Relaxed structures: Sn2GeSe6

Sheets with different numbers of layers were taken from layered Sn2GeSe6, stacked as in the bulk. Each sheet stands free in vacuum, and its atoms and in-plane lattice relaxed.

A sheet of Sn2GeSe6 (C2/m), 1 layer, relaxed in PBE+D3(BJ) (GPAW):
9
Lattice="3.7489 0 0 -1.8744 9.7299 0 0 0 16.2339" pbc="T T F"
Se 0 5.394 6.494
Se 1.874 2.055 6.565
Se 1.874 8.75 6.583
Ge 1.874 0 8.117
Sn 0 3.212 8.136
Sn 1.874 6.518 8.097
Se 0 0.98 9.651
Se 1.874 4.335 9.74
Se 0 7.675 9.669

A sheet of Sn2GeSe6 (C2/m), 2 layers, relaxed in PBE+D3(BJ) (GPAW):
18
Lattice="3.7584 0 0 -1.8792 9.7502 0 0 0 22.2438" pbc="T T F"
Se 0 5.409 6.49
Se 1.879 2.044 6.586
Se 1.879 8.784 6.624
Sn 0 3.222 8.133
Sn 1.879 6.528 8.096
Ge 1.879 0.002 8.166
Se 0 1.003 9.686
Se 1.879 4.348 9.726
Se 0 7.665 9.685
Se 1.879 8.64 12.517
Se 1.879 2.236 12.558
Se 0 5.324 12.558
Sn 1.879 0.017 14.11
Ge 0 3.236 14.078
Sn 1.879 6.46 14.148
Se 1.879 4.205 15.619
Se 0 1.195 15.657
Se 0 7.58 15.754

A sheet of Sn2GeSe6 (C2/m), 3 layers, relaxed in PBE+D3(BJ) (GPAW):
27
Lattice="3.7586 0 0 -1.8793 9.7514 0 0 0 28.2536" pbc="T T F"
Se 0 5.415 6.468
Se 1.879 2.051 6.564
Se 1.879 8.791 6.6
Ge 1.879 0.008 8.141
Sn 0 3.228 8.113
Sn 1.879 6.535 8.074
Se 0 1.008 9.664
Se 1.879 4.354 9.706
Se 0 7.672 9.662
Se 1.879 8.644 12.511
Se 1.879 2.253 12.595
Se 0 5.307 12.577
Sn 1.879 0.015 14.108
Ge 0 3.239 14.127
Sn 1.879 6.463 14.145
Se 0 1.17 15.676
Se 1.879 4.225 15.659
Se 0 7.585 15.742
Se 1.879 2.124 18.548
Se 0 5.47 18.59
Se 1.879 8.557 18.592
Sn 0 3.25 20.141
Ge 1.879 6.47 20.112
Sn 0 9.695 20.18
Se 1.879 4.427 21.69
Se 0 7.438 21.653
Se 0 1.063 21.786
